Relaxed structures: CsInTe2

In CsInTe2, every Te atom was replaced by S or Se. Each began in the structure of CsInTe2, and the atoms and the lattice relaxed within its symmetry.

CsInTe2 (I-4m2), relaxed in SG4 (VASP):
{"group": "I-4m2", "cell": {"a": 4.439, "c": 15.795}, "sites": [["Cs", "2a", 0, 0, 0], ["In", "2c", 0, 0.5, 0.25], ["Te", "4e", 0, 0, 0.359]]}

CsInTe2 (I-4m2), relaxed in LDA (GPAW):
{"group": "I-4m2", "cell": {"a": 4.376, "c": 15.453}, "sites": [["Cs", "2a", 0, 0, 0], ["In", "2c", 0, 0.5, 0.25], ["Te", "4e", 0, 0, 0.3604]]}

CsInTe2 (I-4m2), relaxed in WC (SIESTA):
{"group": "I-4m2", "cell": {"a": 4.464, "c": 15.642}, "sites": [["Cs", "2a", 0, 0, 0], ["In", "2c", 0, 0.5, 0.25], ["Te", "4e", 0, 0, 0.3614]]}

CsInS2 (I-4m2), relaxed in SG4 (VASP):
{"group": "I-4m2", "cell": {"a": 3.951, "c": 14.648}, "sites": [["Cs", "2a", 0, 0, 0], ["In", "2c", 0, 0.5, 0.25], ["S", "4e", 0, 0, 0.3529]]}

CsInS2 (I-4m2), relaxed in LDA (GPAW):
{"group": "I-4m2", "cell": {"a": 3.897, "c": 14.397}, "sites": [["Cs", "2a", 0, 0, 0], ["In", "2c", 0, 0.5, 0.25], ["S", "4e", 0, 0, 0.3543]]}

CsInS2 (I-4m2), relaxed in WC (SIESTA):
{"group": "I-4m2", "cell": {"a": 3.963, "c": 14.607}, "sites": [["Cs", "2a", 0, 0, 0], ["In", "2c", 0, 0.5, 0.25], ["S", "4e", 0, 0, 0.3554]]}

CsInSe2 (I-4m2), relaxed in PBEsol (Quantum ESPRESSO):
{"group": "I-4m2", "cell": {"a": 4.122, "c": 15.025}, "sites": [["Cs", "2a", 0, 0, 0], ["In", "2c", 0, 0.5, 0.25], ["Se", "4e", 0, 0, 0.3566]]}

CsInSe2 (I-4m2), relaxed in r2SCAN (VASP):
{"group": "I-4m2", "cell": {"a": 4.166, "c": 15.368}, "sites": [["Cs", "2a", 0, 0, 0], ["In", "2c", 0, 0.5, 0.25], ["Se", "4e", 0, 0, 0.3534]]}

CsInSe2 (I-4m2), relaxed in SG4 (VASP):
{"group": "I-4m2", "cell": {"a": 4.127, "c": 15.097}, "sites": [["Cs", "2a", 0, 0, 0], ["In", "2c", 0, 0.5, 0.25], ["Se", "4e", 0, 0, 0.3559]]}

CsInSe2 (I-4m2), relaxed in LDA (GPAW):
{"group": "I-4m2", "cell": {"a": 4.069, "c": 14.803}, "sites": [["Cs", "2a", 0, 0, 0], ["In", "2c", 0, 0.5, 0.25], ["Se", "4e", 0, 0, 0.3573]]}

CsInSe2 (I-4m2), relaxed in WC (SIESTA):
{"group": "I-4m2", "cell": {"a": 4.144, "c": 15.016}, "sites": [["Cs", "2a", 0, 0, 0], ["In", "2c", 0, 0.5, 0.25], ["Se", "4e", 0, 0, 0.3582]]}

CsInSe2 (I-4m2), held on the lattice of CsInTe2, relaxed in HSE06 (VASP):
{"group": "I-4m2", "cell": {"a": 4.485, "c": 16.211}, "sites": [["Cs", "2a", 0, 0, 0], ["In", "2c", 0, 0.5, 0.25], ["Se", "4e", 0, 0, 0.3435]]}

CsInSe2 (I-4m2), held on the lattice of CsInTe2, relaxed in PBEsol (Quantum ESPRESSO):
{"group": "I-4m2", "cell": {"a": 4.442, "c": 15.742}, "sites": [["Cs", "2a", 0, 0, 0], ["In", "2c", 0, 0.5, 0.25], ["Se", "4e", 0, 0, 0.3476]]}

CsInSe2 (I-4m2), held on the lattice of CsInTe2, relaxed in r2SCAN (VASP):
{"group": "I-4m2", "cell": {"a": 4.491, "c": 16.185}, "sites": [["Cs", "2a", 0, 0, 0], ["In", "2c", 0, 0.5, 0.25], ["Se", "4e", 0, 0, 0.3443]]}

CsInSe2 (I-4m2), held on the lattice of CsInTe2, relaxed in SG4 (VASP):
{"group": "I-4m2", "cell": {"a": 4.438, "c": 15.797}, "sites": [["Cs", "2a", 0, 0, 0], ["In", "2c", 0, 0.5, 0.25], ["Se", "4e", 0, 0, 0.3469]]}

CsInSe2 (I-4m2), held on the lattice of CsInTe2, relaxed in LDA (GPAW):
{"group": "I-4m2", "cell": {"a": 4.376, "c": 15.455}, "sites": [["Cs", "2a", 0, 0, 0], ["In", "2c", 0, 0.5, 0.25], ["Se", "4e", 0, 0, 0.3489]]}

CsInSe2 (I-4m2), held on the lattice of CsInTe2, relaxed in WC (SIESTA):
{"group": "I-4m2", "cell": {"a": 4.464, "c": 15.64}, "sites": [["Cs", "2a", 0, 0, 0], ["In", "2c", 0, 0.5, 0.25], ["Se", "4e", 0, 0, 0.3502]]}
